Relaxed structures: SiGe

In strained SiGe, one Ge atom in 16 (next to 3 Ge and 1 Si) was replaced by S, As or Bi. All runs used one cell of 32 atoms, in which the atoms and the lattice normal to the strained plane relaxed.

SiGe (P21/m), under +2% of biaxial strain in the (001) plane ({110} on the underlying cubic axes), relaxed in PBEsol:
{"group": "P2_1/m", "cell": {"a": 5.644, "b": 4.002, "c": 7.773, "beta": 90.03}, "sites": [["Ge", "2e", 0.1173, 0.75, 0.2434], ["Ge", "2e", 0.3716, 0.75, 0.5018], ["Si", "2e", 0.1288, 0.75, 0.7562], ["Si", "2e", 0.3816, 0.75, 0.9983]]}

S substituting for Ge (next to 3 Ge and 1 Si) in SiGe (P21/m), under +2% of biaxial strain in the (001) plane ({110} on the underlying cubic axes), 1 in 16, relaxed in PBEsol:
32
Lattice="-5.6714 0 -7.7787 5.6171 0 -7.7312 5.6442 -8.0031 0.0237" pbc="T T T"
Si 4.849 -7.021 -13.599
Ge 0.606 -1.002 -13.626
Ge 3.498 -7.01 -11.625
Ge 2.048 -5.002 -11.616
Ge 3.498 -2.994 -11.625
Ge 2.034 -1.004 -11.612
Ge 4.963 -6.999 -9.64
Si 0.701 -5.002 -9.617
Si 6.352 -5.002 -9.63
Ge -0.677 -3.004 -9.609
Ge 4.963 -3.005 -9.64
Si 0.69 -1 -9.632
Si 2.144 -5.002 -7.75
Si 7.793 -5.002 -7.765
Si -3.509 -0.994 -7.794
Si 2.135 -1.007 -7.77
Si 3.471 -6.995 -7.733
Si 9.101 -7.009 -7.693
Si -2.187 -2.995 -7.74
Si 3.471 -3.009 -7.733
Ge 0.539 -5.002 -5.953
Si 4.896 -6.991 -5.856
Ge 6.289 -5.002 -5.867
Si -0.769 -2.983 -5.868
Si 4.896 -3.013 -5.856
Ge 0.633 -0.999 -5.871
Ge 2.061 -0.996 -3.858
Ge 3.591 -7.077 -3.84
S 2.058 -5.002 -3.814
Ge 3.591 -2.927 -3.84
Si 0.717 -1.001 -1.877
Ge 4.994 -7 -1.831

As substituting for Ge (next to 3 Ge and 1 Si) in SiGe (P21/m), under +2% of biaxial strain in the (001) plane ({110} on the underlying cubic axes), 1 in 16, relaxed in PBEsol:
32
Lattice="-5.6452 0 -7.7615 5.6432 0 -7.7513 5.6442 -8.0031 0.0051" pbc="T T T"
Si 4.911 -7.02 -13.609
Ge 0.654 -1.006 -13.632
Ge 3.541 -7.006 -11.641
Ge 2.096 -5.002 -11.619
Ge 3.541 -2.998 -11.642
Ge 2.071 -1.01 -11.619
Ge 4.984 -7.011 -9.646
Si 0.726 -5.002 -9.639
Si 6.356 -5.002 -9.626
Ge -0.656 -3.008 -9.622
Ge 4.984 -2.993 -9.646
Si 0.721 -1.002 -9.637
Si 2.174 -5.002 -7.773
Si 7.815 -5.002 -7.771
Si -3.482 -1 -7.775
Si 2.162 -1.001 -7.77
Si 3.488 -7.003 -7.743
Si 9.131 -7.003 -7.727
Si -2.158 -3.001 -7.737
Si 3.488 -3.001 -7.743
Si 4.92 -6.991 -5.878
Ge 0.627 -5.002 -5.908
Ge 6.308 -5.002 -5.873
Si -0.732 -2.984 -5.858
Si 4.92 -3.012 -5.878
Ge 0.655 -0.995 -5.876
Ge 3.571 -7.05 -3.883
As 2.102 -5.002 -3.867
Ge 3.571 -2.954 -3.883
Ge 2.072 -0.991 -3.862
Ge 4.989 -6.996 -1.861
Si 0.722 -0.999 -1.88

Bi substituting for Ge (next to 3 Ge and 1 Si) in SiGe (P21/m), under +2% of biaxial strain in the (001) plane ({110} on the underlying cubic axes), 1 in 16, relaxed in PBEsol:
32
Lattice="-5.6381 0 -7.8226 5.6503 0 -7.8227 5.6442 -8.0031 0" pbc="T T T"
Si 4.893 -7.035 -13.753
Ge 0.688 -0.992 -13.763
Ge 3.556 -6.98 -11.746
Ge 2.102 -5.002 -11.721
Ge 3.556 -3.024 -11.746
Ge 2.082 -1.051 -11.719
Ge 4.957 -7.031 -9.705
Si 0.741 -5.002 -9.746
Ge -0.622 -2.989 -9.681
Ge 4.957 -2.973 -9.705
Si 0.747 -0.992 -9.711
Si 6.255 -5.002 -9.554
Si 2.176 -5.002 -7.879
Si 3.478 -7.013 -7.797
Si 9.12 -7.014 -7.814
Si 7.814 -5.002 -7.798
Si -2.168 -2.99 -7.814
Si 3.478 -2.991 -7.797
Si -3.476 -0.999 -7.839
Si 2.169 -1.001 -7.839
Ge 0.526 -5.002 -6.122
Si 4.954 -7.018 -5.95
Si 4.954 -2.986 -5.95
Ge 6.313 -5.002 -5.903
Si -0.757 -2.968 -5.93
Ge 0.682 -1.009 -5.941
Ge 3.692 -7.206 -3.921
Bi 2.112 -5.002 -3.916
Ge 3.692 -2.798 -3.921
Ge 2.076 -0.95 -3.896
Ge 5.016 -7.015 -1.859
Si 0.741 -1.009 -1.888
